Relaxed structures: TiV3O6

In TiV3O6, one V atom in 9 (site 1 of 3) was replaced by Mg or Co. All runs used one cell of 30 atoms, in which the atoms and the lattice relaxed.

Mg substituting for V (site 1 of 3) in TiV3O6 (R3m), 1 in 9, spin-polarized, relaxed in r2SCAN (doubtful):
30
Lattice="5.9785 0 0 2.9893 5.1776 0 0 0 18.2929" pbc="T T T"
V 0 0 0.492
O 5.979 1.719 1.273
V 5.979 3.452 1.342
O 4.478 4.318 1.273
O 7.479 4.318 1.273
Ti 5.979 3.452 3.947
O 2.989 0.014 4.461
O 1.507 2.582 4.461
O 4.472 2.582 4.461
V 2.989 1.726 4.762
V 2.989 1.726 7.175
O 1.474 0.851 7.501
O 4.504 0.851 7.501
O 2.989 3.475 7.501
V 0 0 7.742
Ti 0 0 10.404
O 5.979 1.739 10.85
O 4.495 4.308 10.85
O 7.462 4.308 10.85
V 5.979 3.452 11.208
V 5.979 3.452 13.656
O 2.989 0.015 14.057
O 1.508 2.581 14.057
O 4.471 2.581 14.057
V 2.989 1.726 14.285
Mg 0 0 16.216
Ti 2.989 1.726 17.011
O 1.423 0.822 17.242
O 4.555 0.822 17.242
O 2.989 3.534 17.242

Mg substituting for V (site 1 of 3) in TiV3O6 (R3m), 1 in 9, spin-polarized, relaxed in PBEsol (doubtful):
30
Lattice="5.939 0 0 2.9695 5.1433 0 0 0 18.0617" pbc="T T T"
V 0 0 0.478
O 5.939 1.68 1.231
O 4.424 4.304 1.231
O 7.454 4.304 1.231
V 5.939 3.429 1.306
Ti 5.939 3.429 3.928
O 2.97 0.009 4.436
O 1.493 2.567 4.436
O 4.446 2.567 4.436
V 2.969 1.714 4.805
V 2.969 1.714 7.104
O 1.476 0.852 7.416
O 4.463 0.852 7.416
O 2.969 3.439 7.416
V 0 0 7.646
Ti 0 0 10.289
O 5.939 1.722 10.784
O 4.46 4.283 10.784
O 7.418 4.283 10.784
V 5.939 3.429 11.173
V 5.939 3.429 13.417
O 2.97 0.018 13.773
O 1.5 2.563 13.773
O 4.439 2.563 13.773
V 2.969 1.714 14.046
Mg 0 0 15.954
Ti 2.969 1.714 16.752
O 1.407 0.812 17.036
O 4.532 0.812 17.036
O 2.969 3.518 17.036

Co substituting for V (site 1 of 3) in TiV3O6 (R3m), 1 in 9, spin-polarized, relaxed in r2SCAN:
30
Lattice="6.064 0 0 3.032 5.2516 0 0 0 18.0469" pbc="T T T"
V 0 0 1.114
V 6.064 3.501 1.511
O 6.064 1.696 1.561
O 4.5 4.404 1.561
O 7.628 4.404 1.561
Ti 6.064 3.501 3.981
O 3.032 0.039 4.45
O 1.55 2.606 4.45
O 4.514 2.606 4.45
V 3.032 1.751 4.712
V 3.032 1.751 7.16
O 1.494 0.862 7.409
O 4.57 0.862 7.409
O 3.032 3.527 7.409
V 0 0 7.598
Ti 0 0 10.215
O 6.064 1.784 10.554
O 4.577 4.36 10.554
O 7.551 4.36 10.554
V 6.064 3.501 10.891
V 6.064 3.501 13.282
O 3.032 0.035 13.506
O 1.546 2.608 13.506
O 4.518 2.608 13.506
V 3.032 1.751 13.699
Ti 3.032 1.751 16.454
O 1.546 0.893 16.877
O 4.518 0.893 16.877
O 3.032 3.466 16.877
Co 0 0 17.013

Co substituting for V (site 1 of 3) in TiV3O6 (R3m), 1 in 9, spin-polarized, relaxed in PBEsol (doubtful):
30
Lattice="6.031 0 0 3.0155 5.223 0 0 0 18.0445" pbc="T T T"
V 0 0 1.002
O 6.031 1.72 1.444
O 4.505 4.363 1.444
O 7.557 4.363 1.444
V 6.031 3.482 1.552
Ti 6.031 3.482 4.151
O 3.015 0.022 4.554
O 1.526 2.601 4.554
O 4.505 2.601 4.554
V 3.015 1.741 4.904
V 3.015 1.741 7.182
O 1.495 0.863 7.427
O 4.536 0.863 7.427
O 3.015 3.497 7.427
V 0 0 7.607
Ti 0 0 10.22
O 6.031 1.764 10.613
O 4.543 4.341 10.613
O 7.519 4.341 10.613
V 6.031 3.482 10.978
V 6.031 3.482 13.262
O 3.015 0.015 13.494
O 1.521 2.604 13.494
O 4.51 2.604 13.494
V 3.015 1.741 13.618
Ti 3.015 1.741 16.341
O 1.528 0.882 16.769
O 4.503 0.882 16.769
O 3.015 3.459 16.769
Co 0 0 16.948
